Relaxed structures: CoSi

In CoSi, every Co atom was replaced by Ni or Ru. Each began in the structure of CoSi, and the atoms and the lattice relaxed within its symmetry.

RuSi (P213), held on the lattice of CoSi, relaxed in PBE (VASP):
{"group": "P2_13", "cell": {"a": 4.429}, "sites": [["Ru", "4a", 0.142, 0.142, 0.142], ["Si", "4a", 0.157, 0.343, 0.657]]}
